Computed properties of Fe6PtNi (Fm-3m)

The starting structure is that of Fe3Pt (Pm-3m), with 1/2 of the Pt replaced by Ni in one ordered arrangement.

We optimised the atoms and lattice with plane-wave PBEsol in Quantum ESPRESSO, keeping the symmetry. We then ran r2SCAN (VASP) on the result. For comparison we relaxed it with the machine-learned potential MACE-MPA-0.

Computing times, on virtual CPUs of a shared Intel Xeon server
Method | k-points | One run
PBEsol (Quantum ESPRESSO) | 10×10×10 | 2.9 min on 8 CPUs
r2SCAN (VASP) | 10×10×10 | not given
MACE-MPA-0 | n/a | under 1 s on 1 CPU
PBEsol+DMFT (w2dynamics) | 8×8×8 | not given
One run is the wall time to compute the 8-atom cell from scratch, at fixed geometry with those k-points, plus any analysis of its bands, orbitals and charges, which differs between methods. DMFT's k-points and times are for primitive cells, which can have fewer atoms, and one run covers its bands and all the iterations of its loop.

The density of states is a broadened average over interpolated bands, and can be 20% or more from the value at the Fermi level itself. Bulk Fe6PtNi was computed with parallel spins. At its relaxed geometry under PBEsol, the lower of two antiparallel starts ends about 40 meV per magnetic atom higher, and no other order was tried. The k-mesh alone can make changes of about 3% in the density of states, so its trend here is hardly resolved.

The crystal is cubic, Fm-3m (No. 225), with a = 7.229 Å. Its sites are Fe 24d (0, 1/4, 1/4); Ni 4b (0, 0, 1/2); Pt 4a (0, 0, 0).

Property | Method and value
Formation energy (eV/atom) | PBEsol gives 0.016, MACE-MPA-0 gives −0.002
Spin moment per atom (μB) | PBEsol gives 2.06, r2SCAN gives 2.25
Volume per atom (Å³) | PBEsol gives 11.81, MACE-MPA-0 gives 12.41
Bulk modulus (GPa) | MACE-MPA-0 gives 160
Density of states at E_F (states/eV per atom) | PBEsol gives 1.13, r2SCAN gives 0.98
Shear modulus (GPa) | MACE-MPA-0 gives 42
Highest phonon at Γ (cm⁻¹) | MACE-MPA-0 gives 248

It has no band gap in PBEsol, and the states at the Fermi level are mainly Fe d. In VASP, PBEsol gives a density of states at E_F of 1.29 states/eV per atom. Dynamical mean-field theory (PBEsol+DMFT in w2dynamics; U = 6.6 eV and J = 0.82 eV on Fe d; U = 8.5 eV and J = 0.93 eV on Ni d) describes the paramagnet at 600 K. Such results depend on U and J. The paramagnet is a metal whose quasiparticles are damped, so its mass enhancement is rough. It has a mass enhancement of 4.1 and unscreened d moments of up to 1.8 μB.

At 0 K, PBEsol in the program VASP finds no imaginary vibration at the zone centre.